HfWSi4 (Cmmm)

This crystal was derived from VWSi4 (Cmmm; itself made from WSi2 by substitution) by replacing V by Hf.

We optimised the atoms and lattice with plane-wave r2SCAN in VASP, keeping the symmetry. For comparison we relaxed it with PBEsol (VASP) and the machine-learned potential MACE-MPA-0.

Computing times, on virtual CPUs of a shared server
Method | k-points | One run
r2SCAN (VASP) | 11×11×9 | not given
r2SCAN (GPAW) | 11×11×9 | 3.9 min on 8 CPUs
PBEsol (VASP) | 11×11×9 | not given
r2SCAN+rVV10 (VASP) | 11×11×9 | not given
MACE-MPA-0 | n/a | under 1 s on 1 CPU
One run is the wall time to compute the 6-atom cell from scratch, at fixed geometry with those k-points, plus any analysis of its bands, orbitals and charges, which differs between methods.

The density of states is a broadened average over interpolated bands, and can be 20% or more from the value at the Fermi level itself.

The crystal is orthorhombic (Cmmm). Its primitive cell in JSON:
{"lattice_angstrom": [[2.3218, -4.079, 0.0], [2.3218, 4.079, 0.0], [0.0, 0.0, 4.6218]], "species": ["Si", "Si", "Si", "Si", "Hf", "W"], "fractional": [[0.3304, 0.6696, 0.0], [0.6696, 0.3304, 0.0], [0.8304, 0.1696, 0.5], [0.1696, 0.8304, 0.5], [0.5, 0.5, 0.5], [0.0, 0.0, 0.0]]}

Formation energy (eV/atom): r2SCAN gives −0.252, PBEsol gives −0.414, MACE-MPA-0 gives −0.299
Volume per atom (Å³): r2SCAN gives 14.59, PBEsol gives 14.49, MACE-MPA-0 gives 14.54
Bulk modulus (GPa): MACE-MPA-0 gives 173
Density of states at E_F (states/eV per atom): r2SCAN gives 0.30, PBEsol gives 0.33

It has no band gap in r2SCAN, and the states at the Fermi level are mainly Hf d, W d and Si p.

At 0 K, MACE-MPA-0 finds no imaginary vibration in a supercell of 48 atoms.